W3Re2 (R-3m)

W3Re2 was built from W3Mo2 (R-3m; itself made from W by substitution) by replacing Mo by Re.

We optimised the atoms and lattice with plane-wave PBEsol, keeping the symmetry. For comparison we relaxed it with the machine-learned potential SevenNet-l3i5.

Computing times, on virtual CPUs of a shared Intel Xeon (Granite Rapids) server
Method | k-points | One run
PBEsol | 10×10×10 | 46 s on 1 CPU
r2SCAN | 10×10×10 | 1.7 min on 1 CPU
SevenNet-l3i5 | n/a | under 1 s on 1 CPU
One run is the wall time to compute the 5-atom cell from scratch, at fixed geometry with those k-points, plus any analysis of its bands, orbitals and charges, which differs between methods.

The plasma energy is the unscreened one, from the bands' slopes on the Fermi surface, which was sampled on a fine grid of its own, and not on the k-mesh. It is not the plasmon's energy, which is shifted by transitions between bands. Among metals that have been measured, Drude fits to optical data mostly come within 10% of such values for simple and noble metals. They are up to about 40% lower for transition metals and their compounds, and lower still for strongly correlated ones. The mean over directions is a root mean square. Spin-orbit coupling can matter with Re and W: in tests on metals with 5d elements, it lowered the plasma energy by 5% typically and 17% at most. The resistivity is only the part that phonons cause in a perfect, ordered crystal, by the Boltzmann equation with harmonic phonons and no thermal expansion. In tests, half of 39 compounds measured 1.2 to 2 times PBEsol's, in part from their defects. A third measured more, carbides often several times as much, and a few somewhat less. Spin-orbit coupling is left out, and can matter with Re or W: in tests with Ta, W, Re, Ir and Pt, leaving it out put the resistivity 4 to 36% low. The mean over directions is the inverse of the mean conductivity, and is near a polycrystal's value.

The crystal is trigonal (R-3m). Its primitive cell in POSCAR format:
W3Re2
1.0
2.21 1.2759 4.5141
-2.21 1.2759 4.5141
0 -2.5519 4.5141
Re W
2 3
Direct
0.6026 0.6026 0.6026
0.3974 0.3974 0.3974
0 0 0
0.803 0.803 0.803
0.197 0.197 0.197

At 0 K, PBEsol finds no imaginary vibration in a supercell of 135 atoms. In PBEsol it is unstable against its elements.

Property | PBEsol | SevenNet-l3i5
Formation energy (eV/atom) | 0.083 | 0.039
Volume per atom (Å³) | 15.27 | 15.71
Resistivity from phonons at 300 K (mean over directions), in μΩ cm | 14.42 | n/a
Drude plasma energy (mean over directions), in eV | 7.94 | n/a

It has no band gap in PBEsol, and the states at the Fermi level are mainly W d and Re d.